Relaxed structures: Cd2SnS2Se

One point defect at a time was put into Cd2SnS2Se: Se-on-S antisite (next to 6 Cd); Sn vacancy; S-on-Sn antisite. The perfect cell has 24 atoms. Its lattice was held, and the atoms relaxed.

Cd2SnS2Se (P3m1), relaxed in r2SCAN+rVV10 (our DFT code):
{"group": "P3m1", "cell": {"a": 3.979, "c": 9.727}, "sites": [["Cd", "1b", "1/3", "2/3", 0.3382], ["Cd", "1c", "2/3", "1/3", 0.6495], ["S", "1a", 0, 0, 0.4973], ["S", "1c", "2/3", "1/3", 0.1875], ["Se", "1b", "1/3", "2/3", 0.8197], ["Sn", "1a", 0, 0, 0.0079]]}

Cd2SnS2Se (P3m1), relaxed in rev-vdW-DF2 (CP2K):
{"group": "P3m1", "cell": {"a": 4.032, "c": 9.852}, "sites": [["Cd", "1b", "1/3", "2/3", 0.6616], ["Cd", "1c", "2/3", "1/3", 0.3522], ["S", "1a", 0, 0, 0.5024], ["S", "1c", "2/3", "1/3", 0.8095], ["Se", "1b", "1/3", "2/3", 0.1817], ["Sn", "1a", 0, 0, 0.9926]]}

A neutral Se-on-S antisite (next to 6 Cd) in Cd2SnS2Se (P3m1), 24-atom cell, relaxed in r2SCAN (our DFT code):
{"group": "P3m1", "cell": {"a": 7.997, "c": 9.78}, "sites": [["Cd", "1b", "1/3", "2/3", 0.3509], ["Cd", "1c", "2/3", "1/3", 0.6621], ["Cd", "3d", 0.169, 0.3379, 0.6646], ["Cd", "3d", 0.3393, 0.1696, 0.3474], ["S", "1b", "1/3", "2/3", 0.8117], ["S", "3d", 0.335, 0.1675, 0.8145], ["S", "3d", 0.5004, 0.0008, 0.5022], ["Se", "1a", 0, 0, 0.504], ["Se", "1c", "2/3", "1/3", 0.1772], ["Se", "3d", 0.167, 0.334, 0.1796], ["Sn", "1a", 0, 0, 0.9934], ["Sn", "3d", 0.0001, 0.5, 0.9918]]}

A neutral Se-on-S antisite (next to 6 Cd) in Cd2SnS2Se (P3m1), 24-atom cell, relaxed in PBEsol (our DFT code):
{"group": "P3m1", "cell": {"a": 7.92, "c": 9.65}, "sites": [["Cd", "1b", "1/3", "2/3", 0.3515], ["Cd", "1c", "2/3", "1/3", 0.6613], ["Cd", "3d", 0.1692, 0.3384, 0.664], ["Cd", "3d", 0.3396, 0.1698, 0.348], ["S", "1b", "1/3", "2/3", 0.8145], ["S", "3d", 0.3346, 0.1673, 0.8151], ["S", "3d", 0.5001, 0.0001, 0.5031], ["Se", "1a", 0, 0, 0.5033], ["Se", "1c", "2/3", "1/3", 0.1774], ["Se", "3d", 0.1671, 0.3342, 0.1785], ["Sn", "1a", 0, 0, 0.9919], ["Sn", "3d", 0.0002, 0.5001, 0.9914]]}

A neutral Se-on-S antisite (next to 6 Cd) in Cd2SnS2Se (P3m1), 24-atom cell, relaxed in r2SCAN+rVV10 (our DFT code):
{"group": "P3m1", "cell": {"a": 7.959, "c": 9.727}, "sites": [["Cd", "1b", "1/3", "2/3", 0.3509], ["Cd", "1c", "2/3", "1/3", 0.6617], ["Cd", "3d", 0.169, 0.338, 0.6642], ["Cd", "3d", 0.3393, 0.1696, 0.3473], ["S", "1b", "1/3", "2/3", 0.8126], ["S", "3d", 0.3349, 0.1675, 0.8146], ["S", "3d", 0.5003, 0.0006, 0.5026], ["Se", "1a", 0, 0, 0.5038], ["Se", "1c", "2/3", "1/3", 0.1775], ["Se", "3d", 0.1671, 0.3341, 0.1797], ["Sn", "1a", 0, 0, 0.9932], ["Sn", "3d", 0.0001, 0.5001, 0.9916]]}

A neutral Se-on-S antisite (next to 6 Cd) in Cd2SnS2Se (P3m1), 24-atom cell, relaxed in rev-vdW-DF2 (CP2K):
{"group": "P3m1", "cell": {"a": 8.064, "c": 9.852}, "sites": [["Cd", "1b", "1/3", "2/3", 0.3523], ["Cd", "1c", "2/3", "1/3", 0.6612], ["Cd", "3d", 0.1692, 0.3383, 0.6641], ["Cd", "3d", 0.3398, 0.1699, 0.3493], ["S", "1b", "1/3", "2/3", 0.8113], ["S", "3d", 0.3353, 0.1677, 0.8118], ["S", "3d", 0.5, 0, 0.5024], ["Se", "1a", 0, 0, 0.5032], ["Se", "1c", "2/3", "1/3", 0.1791], ["Se", "3d", 0.1673, 0.3346, 0.1801], ["Sn", "1a", 0, 0, 0.9932], ["Sn", "3d", 0.0001, 0.5001, 0.9921]]}

A neutral Sn vacancy in Cd2SnS2Se (P3m1), 24-atom cell, relaxed in r2SCAN (our DFT code):
{"group": "P3m1", "cell": {"a": 7.997, "c": 9.78}, "sites": [["Cd", "1b", "1/3", "2/3", 0.3334], ["Cd", "1c", "2/3", "1/3", 0.6668], ["Cd", "3d", 0.1639, 0.3278, 0.6672], ["Cd", "3d", 0.3298, 0.1649, 0.3495], ["S", "1a", 0, 0, 0.506], ["S", "1b", "1/3", "2/3", 0.8244], ["S", "3d", 0.001, 0.5005, 0.5016], ["S", "3d", 0.3442, 0.1721, 0.8206], ["Se", "1c", "2/3", "1/3", 0.1675], ["Se", "3d", 0.1662, 0.3324, 0.1709], ["Sn", "3d", 0.5004, 0.0008, 0.9936]]}

A neutral Sn vacancy in Cd2SnS2Se (P3m1), 24-atom cell, relaxed in PBEsol (our DFT code):
{"group": "P3m1", "cell": {"a": 7.92, "c": 9.65}, "sites": [["Cd", "1b", "1/3", "2/3", 0.3318], ["Cd", "1c", "2/3", "1/3", 0.6672], ["Cd", "3d", 0.1642, 0.3284, 0.6668], ["Cd", "3d", 0.3303, 0.1652, 0.3503], ["S", "1a", 0, 0, 0.506], ["S", "1b", "1/3", "2/3", 0.8239], ["S", "3d", 0.0018, 0.5009, 0.5019], ["S", "3d", 0.3433, 0.1716, 0.82], ["Se", "1c", "2/3", "1/3", 0.1695], ["Se", "3d", 0.165, 0.3299, 0.171], ["Sn", "3d", 0.5004, 0.0008, 0.9933]]}

A neutral Sn vacancy in Cd2SnS2Se (P3m1), 24-atom cell, relaxed in r2SCAN+rVV10 (our DFT code):
{"group": "P3m1", "cell": {"a": 7.959, "c": 9.727}, "sites": [["Cd", "1b", "1/3", "2/3", 0.3329], ["Cd", "1c", "2/3", "1/3", 0.6669], ["Cd", "3d", 0.164, 0.328, 0.6669], ["Cd", "3d", 0.3298, 0.1649, 0.3492], ["S", "1a", 0, 0, 0.5057], ["S", "1b", "1/3", "2/3", 0.8246], ["S", "3d", 0.0014, 0.5007, 0.502], ["S", "3d", 0.3428, 0.1714, 0.8214], ["Se", "1c", "2/3", "1/3", 0.1686], ["Se", "3d", 0.1654, 0.3308, 0.1702], ["Sn", "3d", 0.5004, 0.0008, 0.9935]]}

A neutral Sn vacancy in Cd2SnS2Se (P3m1), 24-atom cell, relaxed in rev-vdW-DF2 (CP2K):
{"group": "P3m1", "cell": {"a": 8.064, "c": 9.852}, "sites": [["Cd", "1b", "1/3", "2/3", 0.3321], ["Cd", "1c", "2/3", "1/3", 0.6673], ["Cd", "3d", 0.1639, 0.3278, 0.6675], ["Cd", "3d", 0.3315, 0.1657, 0.353], ["S", "1a", 0, 0, 0.5047], ["S", "1b", "1/3", "2/3", 0.8202], ["S", "3d", 0.0023, 0.5012, 0.5011], ["S", "3d", 0.3423, 0.1712, 0.8158], ["Se", "1c", "2/3", "1/3", 0.1708], ["Se", "3d", 0.164, 0.328, 0.1723], ["Sn", "3d", 0.0001, 0.5001, 0.9948]]}

A neutral S-on-Sn antisite in Cd2SnS2Se (P3m1), 24-atom cell, relaxed in r2SCAN (our DFT code):
24
Lattice="3.9983 -6.9252 0 -7.9965 0 0 0 0 -9.7798" pbc="T T T"
Sn -0.028 -6.892 -9.603
Sn 1.951 -3.463 -9.603
Sn -1.987 -3.475 -9.504
S -2.012 -5.698 -7.959
S -0.075 -2.341 -7.959
S 1.833 -5.68 -7.925
S -4.013 -2.305 -7.658
Cd -6.091 -1.105 -6.559
Cd -4.083 -4.705 -6.539
Cd -0.067 -4.583 -6.496
Cd -1.969 -1.044 -6.539
S -7.981 -0.014 -5
S 0.014 -6.803 -4.908
S 1.896 -3.543 -4.908
S -2.003 -3.465 -4.663
Cd -4.047 -2.285 -3.783
Cd 1.917 -5.729 -3.474
Cd -1.958 -5.853 -3.378
Cd 0.087 -2.311 -3.378
Se -5.654 -1.357 -1.964
Se -4.009 -4.932 -1.669
Se -1.736 -0.995 -1.669
Se -0.009 -4.617 -1.537
S 3.828 -6.832 -0.514

A neutral S-on-Sn antisite in Cd2SnS2Se (P3m1), 24-atom cell, relaxed in PBEsol (our DFT code):
24
Lattice="3.9598 -6.8585 0 -7.9195 0 0 0 0 -9.6503" pbc="T T T"
Sn -0.021 -6.835 -9.472
Sn 1.945 -3.43 -9.472
Sn -1.967 -3.442 -9.407
S -2.025 -5.663 -7.826
S 1.888 -5.668 -7.817
S -4.003 -2.266 -7.765
S -0.072 -2.281 -7.826
Cd -0.028 -4.561 -6.474
Cd -4.011 -4.63 -6.417
Cd -6.024 -1.099 -6.426
Cd -1.96 -1.078 -6.417
S 0 -6.79 -4.887
S 1.916 -3.471 -4.887
S -7.911 -0.01 -4.786
S -2.027 -3.407 -4.726
Cd -3.98 -2.28 -3.641
Cd 1.892 -5.67 -3.44
Cd -1.942 -5.764 -3.345
Cd 0.057 -2.302 -3.345
Se -5.594 -1.348 -1.854
Se -0.028 -4.561 -1.661
Se -4.001 -4.818 -1.564
Se -1.792 -0.993 -1.564
S 3.84 -6.794 -0.489

A neutral S-on-Sn antisite in Cd2SnS2Se (P3m1), 24-atom cell, relaxed in r2SCAN+rVV10 (our DFT code):
24
Lattice="3.9793 -6.8924 0 -7.9586 0 0 0 0 -9.7274" pbc="T T T"
Sn -0.026 -6.866 -9.544
Sn -1.983 -3.455 -9.464
Sn 1.95 -3.444 -9.544
S -2.02 -5.68 -7.921
S 1.848 -5.667 -7.875
S -0.074 -2.311 -7.921
S -4.003 -2.289 -7.679
Cd -4.049 -4.673 -6.485
Cd -0.061 -4.565 -6.48
Cd -6.059 -1.102 -6.501
Cd -1.962 -1.057 -6.485
S 0.004 -6.788 -4.897
S 1.897 -3.509 -4.897
S -7.944 -0.013 -4.926
S -2.003 -3.444 -4.691
Cd -4.012 -2.284 -3.726
Cd 1.901 -5.697 -3.456
Cd -1.946 -5.818 -3.351
Cd 0.082 -2.306 -3.351
Se -5.62 -1.355 -1.926
Se -3.998 -4.887 -1.65
Se -0.016 -4.591 -1.576
Se -1.75 -0.994 -1.65
S 3.821 -6.806 -0.511

A neutral S-on-Sn antisite in Cd2SnS2Se (P3m1), 24-atom cell, relaxed in rev-vdW-DF2 (CP2K):
24
Lattice="4.032 -6.9836 0 -8.064 0 0 0 0 -9.8523" pbc="T T T"
Sn -0.031 -6.965 -9.693
Sn 1.98 -3.482 -9.693
Sn -2.012 -3.499 -9.615
S 1.907 -5.762 -7.964
S -2.074 -5.75 -7.962
S -0.094 -2.321 -7.962
S -4.098 -2.295 -7.833
Cd -4.105 -4.719 -6.573
Cd -0.031 -4.643 -6.599
Cd -6.152 -1.109 -6.585
Cd -2.002 -1.076 -6.573
S 0.038 -6.902 -4.967
S 1.96 -3.574 -4.967
S -8.014 -0.034 -4.915
S -2.045 -3.48 -4.785
Cd -4.053 -2.321 -3.741
Cd 1.934 -5.778 -3.507
Cd -1.972 -5.872 -3.439
Cd 0.062 -2.348 -3.439
Se -5.703 -1.368 -1.937
Se -0.05 -4.632 -1.68
Se -4.068 -4.942 -1.62
Se -1.791 -0.997 -1.62
S 3.912 -6.919 -0.465
